Relaxed structures: Ba2CaPt7B2

One point defect at a time was put into Ba2CaPt7B2: B vacancy; Pt-on-Ba antisite; Pt interstitial. The perfect cell has 36 atoms. Its lattice was held, and the atoms relaxed.

Ba2CaPt7B2 (C2/m), relaxed in r2SCAN:
{"group": "C2/m", "cell": {"a": 9.688, "b": 5.594, "c": 8.543, "beta": 112.21}, "sites": [["B", "4i", 0.1696, 0.5, 0.0079], ["Ba", "4i", 0.1422, 0, 0.4269], ["Ca", "2a", 0, 0, 0], ["Pt", "2d", 0, 0.5, 0.5], ["Pt", "4i", 0.0598, 0.5, 0.1858], ["Pt", "8j", 0.1873, 0.2528, 0.8141]]}

Ba2CaPt7B2 (C2/m), relaxed in PBEsol:
{"group": "C2/m", "cell": {"a": 9.621, "b": 5.555, "c": 8.431, "beta": 112.36}, "sites": [["B", "4i", 0.1693, 0.5, 0.0072], ["Ba", "4i", 0.1426, 0, 0.4281], ["Ca", "2a", 0, 0, 0], ["Pt", "2d", 0, 0.5, 0.5], ["Pt", "4i", 0.0606, 0.5, 0.1882], ["Pt", "8j", 0.1864, 0.253, 0.8117]]}

A neutral B vacancy in Ba2CaPt7B2 (C2/m), 36-atom cell, relaxed in r2SCAN:
35
Lattice="2.7968 1.6147 7.9086 0 9.6884 0 -8.3904 -4.8442 0" pbc="T T T"
B -5.71 -3.166 0.056
B -2.677 1.684 0.067
B -0.004 6.327 0.056
Pt -4.197 -2.411 1.442
Pt -6.984 2.415 1.442
Pt -5.607 4.829 1.45
Pt -1.418 7.262 1.45
Pt -7.046 -2.392 1.529
Pt -2.789 -0.01 1.451
Pt -4.2 2.433 1.451
Pt -1.344 2.453 1.546
Pt -0.001 4.782 1.529
Ba -5.574 0.011 3.339
Ba -2.815 4.854 3.372
Ba 0 9.668 3.372
Pt -5.594 3.245 3.952
Pt -0.003 3.228 3.993
Pt -2.784 8.066 3.952
Ba -5.608 -3.213 4.53
Ba -2.783 1.623 4.528
Ba 0.007 6.439 4.53
Pt -4.224 -0.789 6.408
Pt -1.427 -0.814 6.442
Pt -5.592 1.581 6.408
Pt -4.216 4.016 6.442
Pt 1.43 4.055 6.425
Pt 0.007 1.645 6.459
Pt -1.369 4.028 6.459
Pt -2.801 6.492 6.451
Pt 1.425 8.861 6.451
B -2.801 4.846 7.842
B -0.001 9.684 7.842
Ca -5.594 -3.151 7.906
Ca -2.867 1.574 7.892
Ca 0.068 6.42 7.906

A neutral B vacancy in Ba2CaPt7B2 (C2/m), 36-atom cell, relaxed in PBEsol:
35
Lattice="2.7774 1.6035 7.7967 0 9.6212 0 -8.3322 -4.8106 0" pbc="T T T"
B -5.661 -3.149 0.049
B -0.003 6.293 0.049
B -2.668 1.667 0.059
Pt -4.165 -2.396 1.445
Pt -6.935 2.401 1.445
Pt -6.998 -2.375 1.506
Pt -2.772 -0.011 1.453
Pt -4.173 2.416 1.453
Pt -1.334 2.437 1.523
Pt -0.001 4.748 1.506
Pt -5.565 4.795 1.452
Pt -1.407 7.214 1.452
Ba -5.542 0.007 3.304
Ba -2.79 4.817 3.333
Ba -0.001 9.607 3.333
Pt -5.555 3.215 3.899
Pt 0.001 3.208 3.932
Pt -2.77 8.013 3.899
Ba -5.567 -3.193 4.456
Ba -2.765 1.61 4.454
Ba 0.006 6.396 4.456
Pt -4.194 -0.784 6.305
Pt -1.417 -0.81 6.335
Pt -5.553 1.57 6.305
Pt 0.007 1.633 6.35
Pt -4.187 3.989 6.335
Pt -1.36 4 6.35
Pt 1.42 4.027 6.322
Pt -2.782 6.447 6.342
Pt 1.415 8.8 6.342
B -2.781 4.812 7.74
B -0.001 9.617 7.74
Ca -5.555 -3.141 7.793
Ca -2.836 1.57 7.782
Ca 0.057 6.381 7.793

A neutral Pt-on-Ba antisite in Ba2CaPt7B2 (C2/m), 36-atom cell, relaxed in r2SCAN:
36
Lattice="2.7968 1.6147 7.9086 0 9.6884 0 -8.3904 -4.8442 0" pbc="T T T"
B -0.008 3.225 0.002
Ca -2.815 4.855 0.027
Ca 0 9.667 0.027
B -2.8 1.613 0.095
B -5.59 6.456 0.093
B 0 6.463 0.093
Pt -6.986 -2.373 1.527
Pt -4.196 -2.372 1.493
Pt -2.837 -0.023 1.497
Pt -6.949 2.396 1.493
Pt -4.235 2.399 1.497
Pt -1.376 2.435 1.517
Pt -5.596 4.818 1.484
Pt 0.046 4.825 1.527
Pt -1.422 7.277 1.484
Pt -5.607 -0.008 2.628
Ba -0.005 0.005 3.438
Ba -2.795 4.837 3.438
Pt -0.059 3.195 4.002
Pt -5.601 3.324 3.98
Pt -2.719 8.019 3.98
Ba -5.588 -2.897 4.457
Ba -3.107 1.436 4.456
Ba 0.29 6.298 4.457
Pt -4.224 4.059 6.448
Pt -2.767 6.483 6.441
Pt -1.394 8.845 6.448
Pt 1.434 8.895 6.441
Pt -4.174 -0.828 6.514
Pt -5.601 1.643 6.514
Pt -0.018 1.63 6.452
Pt -1.394 4.013 6.452
Pt 1.367 4.019 6.507
Ca -2.778 1.626 7.864
B -2.798 4.858 7.859
B 0.012 9.68 7.859

A neutral Pt-on-Ba antisite in Ba2CaPt7B2 (C2/m), 36-atom cell, relaxed in PBEsol:
36
Lattice="2.7774 1.6035 7.7967 0 9.6212 0 -8.3322 -4.8106 0" pbc="T T T"
Ca -2.79 4.818 0.024
Ca 0 9.606 0.024
B -2.772 1.607 0.078
B -5.555 6.409 0.076
B -0.005 6.417 0.076
Pt -6.936 -2.354 1.511
Pt -4.171 -2.354 1.493
Pt -2.823 -0.02 1.496
Pt -6.901 2.376 1.493
Pt -4.206 2.376 1.496
Pt -1.363 2.42 1.5
Pt -5.556 4.784 1.482
Pt 0.049 4.792 1.511
Pt -1.412 7.229 1.482
Pt -5.569 -0.008 2.699
Ba -0.006 0.005 3.382
Ba -2.776 4.803 3.382
Pt -5.563 3.222 3.92
Pt 0.003 3.209 3.933
Pt -2.769 8.004 3.92
Ba -5.553 -2.952 4.403
Ba -3.013 1.468 4.413
Ba 0.222 6.288 4.403
Pt -0.015 1.62 6.343
Pt -4.192 4.024 6.342
Pt -1.381 3.988 6.343
Pt -2.754 6.435 6.328
Pt -1.389 8.789 6.342
Pt 1.419 8.829 6.328
Pt -4.144 -0.822 6.379
Pt -5.561 1.633 6.379
Pt 1.361 3.993 6.37
B -5.558 -0.002 7.784
Ca -2.765 1.611 7.795
B -2.777 4.821 7.757
B 0.009 9.617 7.757

A neutral Pt interstitial in Ba2CaPt7B2 (C2/m), 36-atom cell, relaxed in r2SCAN:
37
Lattice="2.7968 1.6147 7.9086 0 9.6884 0 -8.3904 -4.8442 0" pbc="T T T"
Pt -2.689 -0.032 1.364
Pt -6.888 2.44 1.392
Pt -4.149 2.429 1.365
Pt -1.302 2.417 1.387
Pt -5.617 4.838 1.372
Pt -4.124 7.279 1.367
Pt -1.343 7.256 1.401
Pt -6.929 -2.402 1.462
Pt 0.398 4.917 2.155
Ba -5.282 -0.042 3.225
Ba -2.618 4.865 3.235
Ba 0.123 9.625 3.286
Pt -5.43 3.365 3.718
Pt -2.645 8.031 3.854
Pt 0.182 3.122 4.026
Ba -2.491 1.608 4.346
Ba -5.489 6.467 4.436
Ba 0.199 6.494 4.641
Pt -5.118 1.596 5.616
Pt -4.129 4.047 6.243
Pt -4.088 -0.823 6.312
Pt -2.797 6.48 6.296
Pt -1.358 8.886 6.346
Pt 0.062 1.622 6.387
Pt -1.342 4.001 6.354
Pt 1.441 4.008 6.381
Pt 1.491 8.912 6.354
B -2.78 4.833 7.72
B -5.459 -0.274 7.782
Ca -2.867 1.626 7.779
B -5.468 3.512 7.843
Ca -5.542 6.462 7.815
Ca -0.479 6.451 7.84
Pt 2.091 6.456 7.819
B 0.068 9.659 7.774
B -2.782 -1.579 7.879
B 0.059 3.23 7.895

A neutral Pt interstitial in Ba2CaPt7B2 (C2/m), 36-atom cell, relaxed in PBEsol:
37
Lattice="2.7774 1.6035 7.7967 0 9.6212 0 -8.3322 -4.8106 0" pbc="T T T"
Pt -2.664 -0.031 1.362
Pt -6.836 2.427 1.397
Pt -4.116 2.416 1.365
Pt -1.286 2.417 1.399
Pt -5.583 4.81 1.365
Pt -4.089 7.232 1.364
Pt -1.33 7.198 1.398
Pt -6.877 -2.377 1.461
Pt 0.399 4.891 2.133
Ba -5.249 -0.045 3.176
Ba -2.606 4.831 3.195
Ba 0.113 9.563 3.248
Pt -5.407 3.359 3.68
Pt -2.635 7.983 3.795
Pt 0.164 3.08 3.958
Ba -2.485 1.597 4.285
Ba -5.454 6.426 4.368
Ba 0.182 6.453 4.569
Pt -5.1 1.57 5.532
Pt -4.095 4.006 6.136
Pt -4.056 -0.82 6.197
Pt -1.325 3.969 6.248
Pt -2.783 6.431 6.187
Pt -1.344 8.821 6.239
Pt 1.49 8.83 6.228
Pt 0.074 1.609 6.291
Pt 1.437 3.994 6.267
B -2.759 4.797 7.621
B -5.414 -0.27 7.675
Ca -2.837 1.614 7.67
B -5.421 3.483 7.727
Ca -5.503 6.417 7.705
Ca -0.488 6.407 7.726
Pt 2.054 6.411 7.715
B 0.083 9.584 7.665
B -2.761 -1.566 7.757
B 0.073 3.216 7.781
